Relaxed structures: ZrTi4Ir

In ZrTi4Ir, one Ti atom in 24 (13-fold site) was replaced by Mo, Ag or Hf. All runs used one cell of 36 atoms, in which the atoms and the lattice relaxed.

ZrTi4Ir (C2/m), relaxed in HSE06:
{"group": "C2/m", "cell": {"a": 9.808, "b": 4.498, "c": 5.576, "beta": 122.89}, "sites": [["Ir", "2c", 0, 0, 0.5], ["Ti", "4i", 0.158, 0.5, 0.8156], ["Ti", "4i", 0.2026, 0.5, 0.3401], ["Zr", "2a", 0, 0, 0]]}

ZrTi4Ir (C2/m), relaxed in HISS:
{"group": "C2/m", "cell": {"a": 9.787, "b": 4.489, "c": 5.565, "beta": 122.74}, "sites": [["Ir", "2c", 0, 0, 0.5], ["Ti", "4i", 0.158, 0.5, 0.8147], ["Ti", "4i", 0.2025, 0.5, 0.34], ["Zr", "2a", 0, 0, 0]]}

Mo substituting for Ti (13-fold site) in ZrTi4Ir (C2/m), 1 in 24, relaxed in r2SCAN:
36
Lattice="-1.8365 6.7665 -4.6668 1.8365 6.7665 4.6668 9.8137 0 0.0484" pbc="T T T"
Ti 0.93 6.766 -3.737
Ti -0.991 4.585 -3.011
Ti 4.012 6.766 -3.026
Ti -0.991 8.948 -3.011
Ir 1.54 4.486 -2.318
Ir 6.469 6.766 -2.289
Ir 1.54 9.047 -2.318
Ti 3.994 4.489 -1.578
Ti 3.994 9.044 -1.578
Mo -0.594 6.766 -1.527
Ti 6.983 4.479 -0.854
Ti 2.11 6.766 -0.868
Ti 6.983 9.054 -0.854
Ti 2.102 2.244 -0.828
Ti 2.102 11.289 -0.828
Zr 4.9 2.237 0.03
Zr 0.006 4.509 -0.008
Zr 4.895 6.766 0.011
Zr 0.006 9.024 -0.008
Zr 4.9 11.296 0.03
Ti 7.709 6.766 0.81
Ti 7.702 2.231 0.915
Ti 2.795 4.489 0.891
Ti 2.795 9.044 0.891
Ti 7.702 11.302 0.915
Ti 5.811 4.517 1.613
Ti 0.921 6.766 1.577
Ti 5.811 9.016 1.613
Ir 3.368 6.766 2.344
Ir 8.264 4.516 2.357
Ir 8.264 9.017 2.357
Ti 10.717 4.506 3.095
Ti 5.826 6.766 3.066
Ti 10.717 9.027 3.095
Ti 8.838 6.766 3.806
Zr 11.633 6.766 4.694

Mo substituting for Ti (13-fold site) in ZrTi4Ir (C2/m), 1 in 24, relaxed in PBEsol:
36
Lattice="-1.7961 6.7101 -4.5989 1.7961 6.7101 4.5989 9.6951 0 0.0094" pbc="T T T"
Ti 0.938 6.71 -3.696
Ti -1.006 4.54 -2.975
Ti 3.909 6.71 -2.999
Ti -1.006 8.88 -2.975
Ir 1.533 4.455 -2.293
Ir 6.395 6.71 -2.287
Ir 1.533 8.965 -2.293
Ti 4.005 4.461 -1.582
Ti 4.005 8.959 -1.582
Mo -0.589 6.71 -1.518
Ti 6.908 4.448 -0.863
Ti 2.089 6.71 -0.854
Ti 6.908 8.972 -0.863
Ti 2.076 2.231 -0.831
Ti 2.076 11.189 -0.831
Zr 4.839 2.221 0.009
Zr 0.006 4.473 -0.006
Zr 4.847 6.71 -0.012
Zr 0.006 8.947 -0.006
Zr 4.839 11.199 0.009
Ti 7.624 6.71 0.779
Ti 7.606 2.215 0.871
Ti 2.761 4.458 0.865
Ti 2.761 8.963 0.865
Ti 7.606 11.205 0.871
Ti 5.687 4.474 1.583
Ti 0.866 6.71 1.567
Ti 5.687 8.946 1.583
Ir 8.155 4.478 2.295
Ir 3.324 6.71 2.298
Ir 8.155 8.942 2.295
Ti 10.621 4.467 3.01
Ti 5.794 6.71 2.987
Ti 10.621 8.953 3.01
Ti 8.714 6.71 3.733
Zr 11.471 6.71 4.59

Mo substituting for Ti (13-fold site) in ZrTi4Ir (C2/m), 1 in 24, relaxed in HSE06:
36
Lattice="-1.8537 6.7337 -4.6821 1.8537 6.7337 4.6821 9.8142 0 0.0844" pbc="T T T"
Ti 0.901 6.734 -3.756
Ti -0.979 4.589 -3.006
Ti 4.044 6.734 -3.021
Ti -0.979 8.878 -3.006
Ir 1.528 4.464 -2.313
Ir 6.462 6.734 -2.274
Ir 1.528 9.003 -2.313
Ti 3.955 4.459 -1.558
Ti 3.955 9.008 -1.558
Mo -0.594 6.734 -1.516
Ti 2.114 6.734 -0.865
Ti 2.109 2.228 -0.812
Ti 6.968 4.444 -0.834
Ti 6.968 9.023 -0.834
Ti 2.109 11.239 -0.812
Zr 0.004 4.482 -0.009
Zr 4.894 6.734 0.031
Zr 0.004 8.985 -0.009
Zr 4.9 2.22 0.051
Zr 4.9 11.248 0.051
Ti 7.698 6.734 0.832
Ti 7.7 2.217 0.935
Ti 2.799 4.462 0.902
Ti 2.799 9.006 0.902
Ti 7.7 11.25 0.935
Ti 5.849 4.492 1.628
Ti 0.944 6.734 1.583
Ti 5.849 8.975 1.628
Ir 8.275 4.491 2.395
Ir 3.372 6.734 2.356
Ir 8.275 8.977 2.395
Ti 10.709 4.488 3.127
Ti 5.804 6.734 3.105
Ti 10.709 8.98 3.127
Ti 8.856 6.734 3.851
Zr 11.654 6.734 4.735

Ag substituting for Ti (13-fold site) in ZrTi4Ir (C2/m), 1 in 24, relaxed in r2SCAN:
36
Lattice="-1.8259 6.7835 -4.6681 1.8259 6.7835 4.6681 9.8243 0 0.022" pbc="T T T"
Zr 7.978 6.784 -4.606
Ti 1.008 6.784 -3.809
Ti -0.911 4.521 -3.076
Ti 3.96 6.784 -3.069
Ti -0.911 9.046 -3.076
Ir 6.358 6.784 -2.361
Ir 1.56 4.496 -2.341
Ir 1.56 9.071 -2.341
Ti 4.008 4.516 -1.595
Ti 4.008 9.051 -1.595
Ag 9.074 6.784 -1.442
Ti 2.11 2.244 -0.856
Ti 7.001 4.549 -0.895
Ti 2.102 6.784 -0.876
Ti 7.001 9.018 -0.895
Ti 2.11 11.323 -0.856
Zr 4.909 2.272 0.01
Zr 0.039 4.468 0.015
Zr 4.901 6.784 -0.001
Zr 0.039 9.099 0.015
Zr 4.909 11.295 0.01
Ti 7.698 2.273 0.887
Ti 2.786 4.521 0.871
Ti 2.786 9.046 0.871
Ti 7.698 11.294 0.887
Ti 7.664 6.784 0.967
Ti 5.821 4.54 1.571
Ti 0.906 6.784 1.631
Ti 5.821 9.027 1.571
Ir 8.287 4.52 2.339
Ir 3.363 6.784 2.34
Ir 8.287 9.047 2.339
Ti 10.741 4.493 3.085
Ti 5.833 6.784 3.095
Ti 10.741 9.074 3.085
Ti 8.854 6.784 3.816

Ag substituting for Ti (13-fold site) in ZrTi4Ir (C2/m), 1 in 24, relaxed in PBEsol:
36
Lattice="-1.7788 6.742 -4.5894 1.7788 6.742 4.5894 9.692 0 -0.0257" pbc="T T T"
Zr 7.889 6.742 -4.573
Ti 1.014 6.742 -3.763
Ti -0.941 4.493 -3.032
Ti 3.851 6.742 -3.036
Ti -0.941 8.991 -3.032
Ir 6.269 6.742 -2.358
Ir 1.547 4.471 -2.313
Ir 1.547 9.013 -2.313
Ti 4.016 4.495 -1.605
Ti 4.016 8.989 -1.605
Ag 8.972 6.742 -1.488
Ti 2.084 2.234 -0.858
Ti 6.913 4.527 -0.914
Ti 2.079 6.742 -0.868
Ti 6.913 8.957 -0.914
Ti 2.084 11.25 -0.858
Zr 4.841 2.265 -0.014
Zr 0.033 4.452 0.023
Zr 4.838 6.742 -0.023
Zr 0.033 9.032 0.023
Zr 4.841 11.219 -0.014
Ti 7.597 2.265 0.833
Ti 2.745 4.494 0.845
Ti 2.745 8.99 0.845
Ti 7.597 11.219 0.833
Ti 7.577 6.742 0.918
Ti 5.694 4.514 1.534
Ti 5.694 8.97 1.534
Ti 0.831 6.742 1.608
Ir 8.17 4.486 2.274
Ir 3.31 6.742 2.291
Ir 8.17 8.998 2.274
Ti 10.646 4.474 2.988
Ti 5.793 6.742 3.014
Ti 10.646 9.01 2.988
Ti 8.717 6.742 3.717

Ag substituting for Ti (13-fold site) in ZrTi4Ir (C2/m), 1 in 24, relaxed in HSE06:
36
Lattice="-1.8482 6.7318 -4.7015 1.8482 6.7318 4.7015 9.8284 0 0.0676" pbc="T T T"
Zr 7.972 6.732 -4.613
Ti 0.994 6.732 -3.836
Ti -0.905 4.477 -3.097
Ti 4.008 6.732 -3.077
Ti -0.905 8.986 -3.097
Ir 1.537 4.468 -2.341
Ir 6.377 6.732 -2.348
Ir 1.537 8.995 -2.341
Ti 3.957 4.474 -1.561
Ti 3.957 8.989 -1.561
Ag 9.102 6.732 -1.39
Ti 6.99 4.502 -0.865
Ti 2.12 6.732 -0.86
Ti 6.99 8.962 -0.865
Ti 2.111 2.228 -0.841
Ti 2.111 11.236 -0.841
Zr 4.905 2.249 0.04
Zr 0.045 4.415 0.015
Zr 4.911 6.732 0.017
Zr 0.045 9.049 0.015
Zr 4.905 11.215 0.04
Ti 7.691 2.251 0.919
Ti 2.787 4.488 0.882
Ti 2.787 8.976 0.882
Ti 7.691 11.213 0.919
Ti 7.655 6.732 1.026
Ti 5.866 4.497 1.584
Ti 0.933 6.732 1.623
Ti 5.866 8.967 1.584
Ir 8.303 4.491 2.389
Ir 3.364 6.732 2.356
Ir 8.303 8.972 2.389
Ti 5.803 6.732 3.139
Ti 10.73 4.462 3.15
Ti 10.73 9.002 3.15
Ti 8.877 6.732 3.892

Hf substituting for Ti (13-fold site) in ZrTi4Ir (C2/m), 1 in 24, relaxed in r2SCAN:
36
Lattice="-1.8327 6.8134 -4.6874 1.8327 6.8134 4.6874 9.826 0 0.0357" pbc="T T T"
Ti 0.985 6.813 -3.837
Ti 3.971 6.813 -3.072
Ir 1.547 4.543 -2.333
Ir 6.401 6.813 -2.346
Ir 1.547 9.083 -2.333
Ti 3.997 4.546 -1.586
Hf 8.923 6.813 -1.565
Ti 3.997 9.08 -1.586
Ti 2.119 2.278 -0.875
Ti 2.132 6.813 -0.854
Ti 2.119 11.349 -0.875
Ti 7.018 4.522 -0.832
Ti 7.018 9.105 -0.832
Zr 4.909 2.274 0.017
Zr 4.923 6.813 0.02
Zr 4.909 11.353 0.017
Zr 9.831 4.509 0.055
Zr 9.831 9.118 0.055
Ti 7.706 2.267 0.898
Ti 2.804 4.546 0.88
Ti 2.804 9.081 0.88
Ti 7.706 11.36 0.898
Ti 7.702 6.813 0.952
Ti 0.929 2.305 1.579
Ti 5.828 4.534 1.625
Ti 0.91 6.813 1.596
Ti 5.828 9.093 1.625
Ti 0.929 11.322 1.579
Ir 3.371 6.813 2.345
Ir 8.285 4.536 2.38
Ir 8.285 9.091 2.38
Ti 10.746 4.548 3.123
Ti 5.825 6.813 3.1
Ti 10.746 9.079 3.123
Ti 8.863 6.813 3.851
Zr 1.834 6.813 4.671

Hf substituting for Ti (13-fold site) in ZrTi4Ir (C2/m), 1 in 24, relaxed in PBEsol:
36
Lattice="-1.7885 6.7624 -4.6111 1.7885 6.7624 4.6111 9.7019 0 -0.009" pbc="T T T"
Ti 0.997 6.762 -3.786
Ti 3.888 6.762 -3.034
Ir 1.54 4.508 -2.308
Ir 6.332 6.762 -2.337
Ir 1.54 9.017 -2.308
Ti 4.006 4.513 -1.593
Hf 8.868 6.762 -1.587
Ti 4.006 9.012 -1.593
Ti 2.092 2.257 -0.871
Ti 6.93 4.492 -0.855
Ti 2.11 6.762 -0.853
Ti 6.93 9.033 -0.855
Ti 2.092 11.268 -0.871
Zr 4.848 2.257 -0.005
Zr 0.007 4.476 0.019
Zr 4.858 6.762 0
Zr 0.007 9.049 0.019
Zr 4.848 11.268 -0.005
Ti 7.607 2.255 0.848
Ti 7.607 11.27 0.848
Ti 2.766 4.51 0.854
Ti 7.601 6.762 0.907
Ti 2.766 9.014 0.854
Ti 0.858 2.294 1.56
Ti 5.695 4.501 1.585
Ti 0.838 6.762 1.583
Ti 5.695 9.023 1.585
Ti 0.858 11.231 1.56
Ir 8.169 4.5 2.308
Ir 3.317 6.762 2.297
Ir 8.169 9.024 2.308
Ti 10.647 4.514 3.019
Ti 5.79 6.762 3.019
Ti 10.647 9.011 3.019
Ti 8.729 6.762 3.753
Zr 1.789 6.762 4.596

Hf substituting for Ti (13-fold site) in ZrTi4Ir (C2/m), 1 in 24, relaxed in HSE06:
36
Lattice="-1.8492 6.7694 -4.711 1.8492 6.7694 4.711 9.8287 0 0.0693" pbc="T T T"
Ti 0.965 6.769 -3.858
Ti 3.99 6.769 -3.077
Ir 1.54 4.513 -2.337
Ir 6.391 6.769 -2.336
Ir 1.54 9.026 -2.337
Ti 3.963 4.517 -1.57
Ti 3.963 9.021 -1.57
Hf 8.898 6.769 -1.539
Ti 2.123 2.265 -0.865
Ti 2.123 11.274 -0.865
Ti 7.023 4.488 -0.8
Ti 2.135 6.769 -0.842
Ti 7.023 9.05 -0.8
Zr 4.91 2.259 0.033
Zr 4.925 6.769 0.035
Zr 4.91 11.279 0.033
Zr 9.833 4.479 0.09
Zr 9.833 9.06 0.09
Ti 7.705 2.248 0.922
Ti 2.802 4.518 0.886
Ti 2.802 9.021 0.886
Ti 7.705 11.291 0.922
Ti 7.699 6.769 0.973
Ti 0.965 2.287 1.582
Ti 5.864 4.504 1.645
Ti 0.947 6.769 1.595
Ti 5.864 9.035 1.645
Ti 0.965 11.251 1.582
Ir 8.295 4.508 2.417
Ir 3.38 6.769 2.366
Ir 8.295 9.031 2.417
Ti 5.808 6.769 3.135
Ti 10.728 4.519 3.179
Ti 10.728 9.02 3.179
Ti 8.887 6.769 3.904
Zr 1.85 6.769 4.694

Hf substituting for Ti (13-fold site) in ZrTi4Ir (C2/m), 1 in 24, relaxed in HISS:
36
Lattice="-1.8506 6.7564 -4.7121 1.8506 6.7564 4.7121 9.8061 0 0.0811" pbc="T T T"
Ti 0.964 6.756 -3.851
Ti 3.978 6.756 -3.074
Ir 1.533 4.505 -2.334
Ir 6.374 6.756 -2.327
Ir 1.533 9.008 -2.334
Ti 3.953 4.509 -1.563
Ti 3.953 9.004 -1.563
Hf 8.877 6.756 -1.535
Ti 2.118 2.263 -0.867
Ti 2.118 11.25 -0.867
Ti 7.008 4.479 -0.793
Ti 2.129 6.756 -0.843
Ti 7.008 9.034 -0.793
Zr 4.9 2.255 0.037
Zr 4.913 6.756 0.041
Zr 4.9 11.257 0.037
Zr 9.809 4.472 0.102
Zr 9.809 9.041 0.102
Ti 7.685 2.243 0.935
Ti 2.794 4.509 0.893
Ti 2.794 9.004 0.893
Ti 7.685 11.27 0.935
Ti 7.678 6.756 0.981
Ti 0.963 2.286 1.587
Ti 5.852 4.496 1.649
Ti 0.946 6.756 1.596
Ti 5.852 9.017 1.649
Ti 0.963 11.226 1.587
Ir 8.28 4.5 2.425
Ir 3.375 6.756 2.37
Ir 8.28 9.013 2.425
Ti 5.8 6.756 3.143
Ti 10.708 4.51 3.193
Ti 10.708 9.002 3.193
Ti 8.874 6.756 3.91
Zr 1.852 6.756 4.697
